Relaxed structures: Hf2Zr2WC5

The amount of N in Hf2Zr2WC5 was varied, by putting it in place of one C atom (next to 6 Zr) in cells of 30 and 10 atoms. In each cell the atoms and the lattice relaxed.

N substituting for C (next to 6 Zr) in Hf2Zr2WC5 (R-3m), 6.67% N, relaxed in PBEsol (VASP) (doubtful: the cells may differ in a second way, such as a distortion that only some of them made, so their differences needn't come from the stated change):
{"group": "C2/m", "cell": {"a": 5.59, "b": 9.685, "c": 13.305, "beta": 98.03}, "sites": [["C", "4g", 0, 0.3335, 0], ["C", "4i", 0.0975, 0.5, 0.7932], ["C", "4i", 0.1969, 0, 0.5921], ["C", "8j", 0.098, 0.1668, 0.7933], ["C", "8j", 0.1968, 0.3334, 0.5893], ["Hf", "4i", 0.1015, 0, 0.3059], ["Hf", "8j", 0.1025, 0.3334, 0.308], ["N", "2a", 0, 0, 0], ["W", "2d", 0, 0.5, 0.5], ["W", "4h", 0, 0.1587, 0.5], ["Zr", "4i", 0.2016, 0.5, 0.1029], ["Zr", "8j", 0.2008, 0.1664, 0.1033]]}

N substituting for C (next to 6 Zr) in Hf2Zr2WC5 (R-3m), 20% N, relaxed in PBEsol (VASP):
10
Lattice="1.6109 2.7901 0 -1.6109 2.7901 0 0 -1.8601 13.0946" pbc="T T T"
N 0 0 0
Zr 0 3.72 1.355
C 0 1.86 2.679
Hf 0 0 4.022
C 0 3.72 5.364
W 0 1.86 6.547
C 0 0 7.73
Hf 0 3.72 9.072
C 0 1.86 10.415
Zr 0 0 11.74
